Relaxed structures: Ti2IrNiSi2

Biaxial strain was applied to Ti2IrNiSi2 in the (100) plane. Positive strain is tensile. Indices refer to the conventional cell of the ordered crystal (Pmn21). The atoms and the rest of the lattice relaxed, so that the only stress is the imposed one.

Ti2IrNiSi2 (Pmn21), -3% biaxial strain in the (100) plane, relaxed in r2SCAN (VASP):
{"group": "Pmn2_1", "cell": {"a": 3.846, "b": 6.032, "c": 6.917}, "sites": [["Ir", "2a", 0, 0.394, 0.9414], ["Ni", "2a", 0, 0.9033, 0.559], ["Si", "2a", 0, 0.0094, 0.8773], ["Si", "2a", 0, 0.5239, 0.6211], ["Ti", "2a", 0, 0.2699, 0.3175], ["Ti", "2a", 0, 0.772, 0.1836]]}

Ti2IrNiSi2 (Pmn21), -3% biaxial strain in the (100) plane, relaxed in PBEsol (VASP):
{"group": "Pmn2_1", "cell": {"a": 3.834, "b": 5.992, "c": 6.895}, "sites": [["Ir", "2a", 0, 0.3937, 0.9423], ["Ni", "2a", 0, 0.9039, 0.5577], ["Si", "2a", 0, 0.0075, 0.8766], ["Si", "2a", 0, 0.5228, 0.6218], ["Ti", "2a", 0, 0.2713, 0.3174], ["Ti", "2a", 0, 0.772, 0.1842]]}

Ti2IrNiSi2 (Pmn21), -1.5% biaxial strain in the (100) plane, relaxed in r2SCAN (VASP):
{"group": "Pmn2_1", "cell": {"a": 3.791, "b": 6.125, "c": 7.024}, "sites": [["Ir", "2a", 0, 0.3933, 0.9402], ["Ni", "2a", 0, 0.9019, 0.5607], ["Si", "2a", 0, 0.0116, 0.8767], ["Si", "2a", 0, 0.5229, 0.6224], ["Ti", "2a", 0, 0.2711, 0.319], ["Ti", "2a", 0, 0.7741, 0.181]]}

Ti2IrNiSi2 (Pmn21), -1.5% biaxial strain in the (100) plane, relaxed in PBEsol (VASP):
{"group": "Pmn2_1", "cell": {"a": 3.777, "b": 6.084, "c": 7.002}, "sites": [["Ir", "2a", 0, 0.393, 0.9411], ["Ni", "2a", 0, 0.9025, 0.5594], ["Si", "2a", 0, 0.0098, 0.876], ["Si", "2a", 0, 0.5218, 0.6232], ["Ti", "2a", 0, 0.2726, 0.3189], ["Ti", "2a", 0, 0.7741, 0.1815]]}

Ti2IrNiSi2 (Pmn21), +1.5% biaxial strain in the (100) plane, relaxed in r2SCAN (VASP):
{"group": "Pmn2_1", "cell": {"a": 3.677, "b": 6.312, "c": 7.237}, "sites": [["Ir", "2a", 0, 0.3922, 0.937], ["Ni", "2a", 0, 0.8997, 0.5646], ["Si", "2a", 0, 0.0153, 0.8762], ["Si", "2a", 0, 0.5209, 0.6242], ["Ti", "2a", 0, 0.273, 0.322], ["Ti", "2a", 0, 0.7779, 0.1759]]}

Ti2IrNiSi2 (Pmn21), +1.5% biaxial strain in the (100) plane, relaxed in PBEsol (VASP):
{"group": "Pmn2_1", "cell": {"a": 3.66, "b": 6.27, "c": 7.215}, "sites": [["Ir", "2a", 0, 0.3917, 0.9377], ["Ni", "2a", 0, 0.9002, 0.5635], ["Si", "2a", 0, 0.0135, 0.8754], ["Si", "2a", 0, 0.5198, 0.6251], ["Ti", "2a", 0, 0.2747, 0.3219], ["Ti", "2a", 0, 0.778, 0.1764]]}

Ti2IrNiSi2 (Pmn21), +3% biaxial strain in the (100) plane, relaxed in r2SCAN (VASP):
{"group": "Pmn2_1", "cell": {"a": 3.617, "b": 6.405, "c": 7.344}, "sites": [["Ir", "2a", 0, 0.3918, 0.935], ["Ni", "2a", 0, 0.899, 0.567], ["Si", "2a", 0, 0.0169, 0.8761], ["Si", "2a", 0, 0.5199, 0.6249], ["Ti", "2a", 0, 0.2737, 0.3238], ["Ti", "2a", 0, 0.7797, 0.1733]]}

Ti2IrNiSi2 (Pmn21), +3% biaxial strain in the (100) plane, relaxed in PBEsol (VASP):
{"group": "Pmn2_1", "cell": {"a": 3.596, "b": 6.362, "c": 7.322}, "sites": [["Ir", "2a", 0, 0.3911, 0.9355], ["Ni", "2a", 0, 0.8993, 0.5662], ["Si", "2a", 0, 0.015, 0.8754], ["Si", "2a", 0, 0.5187, 0.6256], ["Ti", "2a", 0, 0.2755, 0.3238], ["Ti", "2a", 0, 0.78, 0.1736]]}

Ti2IrNiSi2 (Pmn21), +3% biaxial strain in the (100) plane, other dimensions held, relaxed in r2SCAN (VASP):
{"group": "Pmn2_1", "cell": {"a": 3.735, "b": 6.405, "c": 7.344}, "sites": [["Ir", "2a", 0, 0.3927, 0.9364], ["Ni", "2a", 0, 0.8987, 0.5651], ["Si", "2a", 0, 0.0168, 0.8775], ["Si", "2a", 0, 0.5217, 0.623], ["Ti", "2a", 0, 0.2731, 0.3212], ["Ti", "2a", 0, 0.7765, 0.177]]}

Ti2IrNiSi2 (Pmn21), +3% biaxial strain in the (100) plane, other dimensions held, relaxed in PBEsol (VASP):
{"group": "Pmn2_1", "cell": {"a": 3.72, "b": 6.362, "c": 7.322}, "sites": [["Ir", "2a", 0, 0.3922, 0.9373], ["Ni", "2a", 0, 0.8991, 0.5638], ["Si", "2a", 0, 0.0152, 0.8766], ["Si", "2a", 0, 0.5206, 0.6238], ["Ti", "2a", 0, 0.2748, 0.321], ["Ti", "2a", 0, 0.7766, 0.1774]]}
